Relaxed structures: Pt3Ni

One point defect at a time was put into Pt3Ni: Ni vacancy; Pt-on-Ni antisite; Ni-on-Pt antisite. The perfect cell has 32 atoms. Its lattice was held, and the atoms relaxed.

A neutral Ni vacancy in Pt3Ni (Pm-3m), 32-atom cell, spin-polarized, relaxed in PBE:
{"group": "Pm-3m", "cell": {"a": 7.757}, "sites": [["Ni", "1b", 0.5, 0.5, 0.5], ["Ni", "3c", 0, 0.5, 0.5], ["Ni", "3d", 0, 0, 0.5], ["Pt", "12i", 0, 0.248, 0.248], ["Pt", "12j", 0.2492, 0.2492, 0.5]]}

A neutral Pt-on-Ni antisite in Pt3Ni (Pm-3m), 32-atom cell, spin-polarized, relaxed in PBE:
{"group": "Pm-3m", "cell": {"a": 7.757}, "sites": [["Ni", "1b", 0.5, 0.5, 0.5], ["Ni", "3c", 0, 0.5, 0.5], ["Ni", "3d", 0, 0, 0.5], ["Pt", "1a", 0, 0, 0], ["Pt", "12i", 0, 0.2533, 0.2533], ["Pt", "12j", 0.2511, 0.2511, 0.5]]}

A neutral Ni-on-Pt antisite in Pt3Ni (Pm-3m), 32-atom cell, spin-polarized, relaxed in PBE:
{"group": "P4/mmm", "cell": {"a": 7.757, "c": 7.757}, "sites": [["Ni", "1d", 0.5, 0.5, 0.5], ["Ni", "4j", 0.2513, 0.2513, 0], ["Ni", "4k", 0.2517, 0.2517, 0.5], ["Pt", "1a", 0, 0, 0], ["Pt", "1b", 0, 0, 0.5], ["Pt", "1c", 0.5, 0.5, 0], ["Pt", "2e", 0, 0.5, 0.5], ["Pt", "2f", 0, 0.5, 0], ["Pt", "8s", 0, 0.2508, 0.2499], ["Pt", "8t", 0.2531, 0.5, 0.2548]]}
